Crystal record: Ba2Zn2SeS3 (Pm)

Ba2Zn2SeS3 was modelled from BaZnSe2 (P42/m) by replacing 75% of the Se by S in an ordered pattern.

VASP relaxed the cell in PBEsol, with PBE PAW potentials (S, Zn, Se, Ba_sv_GW), a 520 eV cutoff, Gaussian smearing of 0.02 eV. A copy was also relaxed with the hybrid HSE06 (VASP) and the machine-learned potential MACE-MPA-0.

Computing times, on virtual CPUs of a shared Intel Xeon server
Method | k-points | One run
PBEsol (VASP) | 4×4×5 | 4.2 min on 1 CPU
HSE06 (VASP) | 3×3×3 | 6.5 min on 16 CPUs
MACE-MPA-0 | n/a | under 1 s on 1 CPU
One run is the wall time to compute the 8-atom cell from scratch, at fixed geometry with those k-points, plus any analysis of its bands, orbitals and charges, which differs between methods. Semilocal runs correct the energies, forces and stresses of HSE06 (VASP) for a coarse k-mesh, and a single run's time leaves them out.

The formation energy's elemental references include the S8 molecule. The HSE06 k-mesh is coarse, which can put its gap about 0.05 eV off.

Monoclinic, Pm (No. 6), with a = 6.931 Å, b = 5.179 Å, c = 6.978 Å, β = 92.9°
Zn 2c (0.998, 0.250, 0.000)
S 1a (0.751, 0, 0.129), 1a (0.250, 0, 0.883), 1b (0.136, 1/2, 0.254)
Se 1b (0.849, 1/2, 0.728)
Ba 1a (0.020, 0, 0.493), 1b (0.499, 1/2, 0.014)

Band gap (eV): PBEsol gives 2.26, HSE06 gives 3.26
Formation energy (eV/atom): PBEsol gives −1.353, HSE06 gives −1.509, MACE-MPA-0 gives −1.331
Volume per atom (Å³): PBEsol gives 31.27, HSE06 gives 32.80, MACE-MPA-0 gives 34.10
Bulk modulus (GPa): PBEsol gives 29, MACE-MPA-0 gives 22
Shear modulus (GPa): PBEsol gives 15, MACE-MPA-0 gives 11
Debye temperature from elasticity (K): PBEsol gives 206, MACE-MPA-0 gives 177

In PBEsol the gap is indirect; the valence edge is mainly S p and Se p. The hybrid DSH in the program VASP has no result, as it needs a permittivity, and no sound one was reached.

At 0 K, MACE-MPA-0 finds a vibration that is very soft or unstable.